Relaxed structures from a DFT study of interstitial Cu in TiO2 (I41/amd)

They can include metastable forms and reference structures, such as a clean host or a free molecule. Learned potentials proposed many of the starting structures, and made any amorphous part.

A periodic cell (CuO48Ti24, charge +1), relaxed in HSE06:
73
Lattice="0 0 9.58 -7.5551 7.5551 0 -9.4438 -1.8888 4.79" pbc="T T T"
Ti -3.757 2.851 1.183
Ti -7.484 6.679 1.184
O -5.653 2.813 1.604
O -9.448 6.699 1.603
O -7.55 6.591 3.15
O -7.548 2.822 3.151
O -3.771 2.833 3.159
O -11.336 6.599 3.151
Ti -5.677 -0.95 3.589
Ti -9.441 2.81 3.586
Ti -5.657 2.826 3.59
Ti -9.448 6.622 3.588
O -9.445 0.939 3.998
O -5.66 0.938 3.997
O -1.877 0.937 3.999
O -13.216 4.718 3.998
O -9.437 4.716 3.997
O -5.661 4.714 3.999
O -9.416 -0.933 5.554
O -5.672 -0.944 5.555
O -13.231 2.833 5.557
O -9.451 2.829 5.558
O -5.677 2.826 5.556
O -9.454 6.608 5.558
Ti -5.665 0.939 5.973
Ti -1.898 0.919 5.978
Ti -9.433 0.96 5.978
Ti -13.205 4.728 5.964
Ti -9.445 4.716 5.973
Ti -5.685 4.705 5.964
O -11.33 0.937 6.39
O -3.783 0.94 6.393
O -7.556 0.953 6.393
O -11.337 4.727 6.388
O -7.555 4.722 6.389
O -15.097 4.752 6.391
O -9.441 0.934 7.948
O -5.665 0.933 7.948
O -1.89 0.93 7.949
O -13.221 4.705 7.946
O -9.443 4.71 7.94
O -5.666 4.715 7.948
Ti -11.33 0.936 8.359
Ti -7.553 0.934 8.356
Ti -3.78 0.945 8.358
Ti -15.11 4.715 8.377
Ti -11.355 4.717 8.356
Ti -7.533 4.715 8.357
O -7.56 -0.957 8.786
O -11.318 2.824 8.795
O -7.551 2.822 8.793
O -3.761 2.833 8.786
O -11.327 6.608 8.795
O -7.559 6.607 8.796
O -11.374 0.925 10.345
O -7.537 0.926 10.344
O -3.811 0.958 10.343
O -15.113 4.715 10.348
O -11.422 4.717 10.348
O -7.486 4.718 10.348
Cu -9.458 4.732 10.715
Ti -7.577 -0.972 10.761
Ti -11.405 2.754 10.764
Ti -7.484 2.752 10.763
Ti -11.408 6.681 10.762
O -9.451 -0.935 11.178
O -5.686 -0.919 11.185
O -13.239 2.804 11.182
O -9.446 2.753 11.183
O -7.562 -0.967 12.738
O -11.336 2.832 12.73
Ti -9.449 -0.946 13.15
Ti -13.223 2.828 13.166

A periodic cell (CuO48Ti24, charge +3), relaxed in DD-RSH-CAM:
73
Lattice="0 0 9.58 -7.5551 7.5551 0 -9.4438 -1.8888 4.79" pbc="T T T"
Ti -3.737 2.877 1.195
Ti -7.435 6.735 1.196
O -9.446 6.482 1.471
O -5.641 2.842 1.613
O -7.58 2.767 3.129
O -11.31 6.675 3.129
O -7.582 6.67 3.127
O -3.781 2.842 3.162
Ti -5.678 -0.935 3.608
Ti -9.439 2.798 3.643
Ti -5.66 2.827 3.607
Ti -9.456 6.643 3.645
O -9.448 0.935 4.017
O -5.664 0.945 4.019
O -1.884 0.957 4.018
O -13.182 4.725 4.016
O -9.441 4.724 3.987
O -5.699 4.721 4.015
O -13.212 2.843 5.548
O -9.445 2.844 5.54
O -9.456 6.603 5.541
O -9.445 -0.92 5.573
O -5.674 -0.944 5.555
O -5.671 2.835 5.555
Ti -5.667 0.945 5.985
Ti -1.905 0.931 6.005
Ti -9.428 0.958 6.008
Ti -13.208 4.739 5.961
Ti -9.443 4.72 5.991
Ti -5.679 4.705 5.959
O -11.325 0.961 6.419
O -7.558 0.953 6.412
O -3.778 0.95 6.413
O -15.089 4.717 6.397
O -11.329 4.732 6.428
O -7.562 4.723 6.428
O -5.668 0.941 7.947
O -1.891 0.904 7.953
O -9.444 0.976 7.953
O -13.236 4.721 7.955
O -9.445 4.719 7.976
O -5.655 4.721 7.954
Ti -11.375 4.732 8.325
Ti -7.516 4.716 8.325
Ti -7.549 0.937 8.359
Ti -11.337 0.952 8.361
Ti -3.783 0.958 8.357
Ti -15.122 4.725 8.396
O -7.563 -0.942 8.804
O -3.765 2.832 8.803
O -11.39 2.857 8.839
O -7.489 2.857 8.838
O -11.398 6.589 8.838
O -7.497 6.589 8.84
O -15.134 4.715 10.338
O -11.338 0.923 10.362
O -7.563 0.92 10.353
O -3.777 0.973 10.355
O -11.204 4.723 10.49
O -7.688 4.723 10.49
Ti -7.598 -0.987 10.773
Ti -11.456 2.712 10.77
Ti -7.424 2.7 10.774
Cu -9.447 4.724 10.77
Ti -11.468 6.748 10.772
O -9.445 2.966 11.052
O -9.455 -0.949 11.209
O -5.695 -0.945 11.192
O -13.245 2.844 11.185
O -7.554 -0.958 12.742
O -11.309 2.773 12.706
Ti -9.443 -0.952 13.151
Ti -13.213 2.833 13.186

A periodic cell (CuO48Ti24, charge +2, net moment 1 μB), relaxed in DD-RSH-CAM:
73
Lattice="0 0 9.58 -7.5551 7.5551 0 -9.4438 -1.8888 4.79" pbc="T T T"
Ti -3.744 2.863 1.183
Ti -7.449 6.715 1.184
O -5.644 2.822 1.608
O -9.445 6.576 1.554
O -7.557 2.786 3.132
O -3.774 2.832 3.15
O -11.331 6.641 3.131
O -7.558 6.634 3.13
Ti -5.68 -0.944 3.595
Ti -9.439 2.794 3.599
Ti -5.657 2.823 3.594
Ti -9.452 6.64 3.6
O -9.447 0.937 4.005
O -5.663 0.939 4.009
O -1.881 0.942 4.003
O -13.199 4.719 4.008
O -9.441 4.716 3.98
O -5.68 4.714 4.008
O -5.671 -0.948 5.546
O -13.219 2.836 5.544
O -9.445 2.836 5.534
O -5.674 2.828 5.546
O -9.455 6.6 5.533
O -9.429 -0.925 5.552
Ti -5.666 0.939 5.973
Ti -1.902 0.917 5.985
Ti -9.43 0.961 5.987
Ti -13.202 4.731 5.958
Ti -9.443 4.715 5.975
Ti -5.687 4.702 5.957
O -11.326 0.949 6.401
O -7.556 0.949 6.4
O -3.78 0.942 6.4
O -15.088 4.734 6.394
O -11.329 4.726 6.413
O -7.562 4.719 6.413
O -5.667 0.935 7.936
O -1.891 0.916 7.938
O -9.442 0.953 7.938
O -13.227 4.711 7.943
O -5.662 4.716 7.942
O -9.444 4.713 7.968
Ti -3.783 0.95 8.349
Ti -11.373 4.723 8.343
Ti -7.516 4.713 8.344
Ti -11.333 0.943 8.352
Ti -7.552 0.931 8.35
Ti -15.117 4.717 8.383
O -7.559 -0.953 8.795
O -11.36 2.83 8.814
O -7.514 2.829 8.813
O -3.767 2.832 8.795
O -11.369 6.604 8.814
O -7.523 6.604 8.816
O -11.356 0.916 10.341
O -7.549 0.917 10.338
O -3.793 0.964 10.338
O -15.124 4.711 10.334
O -11.306 4.717 10.389
O -7.587 4.718 10.388
Cu -9.446 4.719 10.745
Ti -7.59 -0.984 10.761
Ti -11.441 2.72 10.761
Ti -7.443 2.714 10.763
Ti -11.448 6.721 10.763
O -9.445 2.862 11.135
O -9.453 -0.948 11.19
O -5.693 -0.936 11.187
O -13.246 2.818 11.183
O -7.559 -0.961 12.73
O -11.331 2.794 12.709
Ti -9.447 -0.952 13.142
Ti -13.218 2.829 13.173

A periodic cell (CuO48Ti24, charge +1), relaxed in DD-RSH-CAM:
73
Lattice="0 0 9.58 -7.5551 7.5551 0 -9.4438 -1.8888 4.79" pbc="T T T"
Ti -3.76 2.85 1.183
Ti -7.482 6.679 1.184
O -5.654 2.811 1.614
O -9.448 6.698 1.614
O -7.548 2.819 3.142
O -3.77 2.834 3.15
O -11.336 6.603 3.141
O -7.551 6.596 3.14
Ti -5.677 -0.95 3.589
Ti -9.44 2.806 3.587
Ti -5.656 2.825 3.59
Ti -9.447 6.626 3.589
O -9.446 0.939 4.008
O -5.662 0.938 4.007
O -1.879 0.938 4.009
O -13.216 4.718 4.007
O -9.439 4.716 4
O -5.664 4.714 4.009
O -9.416 -0.934 5.545
O -5.669 -0.944 5.545
O -13.228 2.833 5.547
O -9.448 2.829 5.548
O -5.676 2.827 5.546
O -9.452 6.608 5.548
Ti -5.666 0.939 5.973
Ti -1.898 0.922 5.978
Ti -9.434 0.958 5.978
Ti -13.207 4.728 5.964
Ti -9.446 4.717 5.973
Ti -5.684 4.706 5.963
O -11.331 0.94 6.401
O -3.783 0.938 6.403
O -7.557 0.952 6.403
O -11.337 4.725 6.398
O -7.555 4.72 6.399
O -15.098 4.752 6.401
O -9.441 0.937 7.938
O -5.664 0.934 7.938
O -1.89 0.931 7.939
O -13.221 4.707 7.935
O -9.443 4.711 7.938
O -5.665 4.715 7.938
Ti -11.33 0.935 8.36
Ti -7.553 0.933 8.357
Ti -3.78 0.946 8.359
Ti -15.11 4.715 8.377
Ti -11.359 4.717 8.355
Ti -7.528 4.715 8.356
O -7.562 -0.957 8.796
O -11.323 2.825 8.804
O -7.549 2.822 8.802
O -3.763 2.834 8.796
O -11.33 6.608 8.804
O -7.557 6.607 8.806
O -11.372 0.927 10.335
O -7.536 0.927 10.335
O -3.809 0.957 10.334
O -15.115 4.716 10.338
O -11.423 4.717 10.336
O -7.481 4.718 10.336
Cu -9.456 4.73 10.714
Ti -7.576 -0.97 10.761
Ti -11.407 2.754 10.763
Ti -7.483 2.752 10.763
Ti -11.41 6.682 10.762
O -9.451 -0.94 11.189
O -5.685 -0.92 11.195
O -13.238 2.802 11.191
O -9.446 2.751 11.194
O -7.562 -0.965 12.729
O -11.336 2.829 12.72
Ti -9.448 -0.946 13.15
Ti -13.223 2.828 13.166
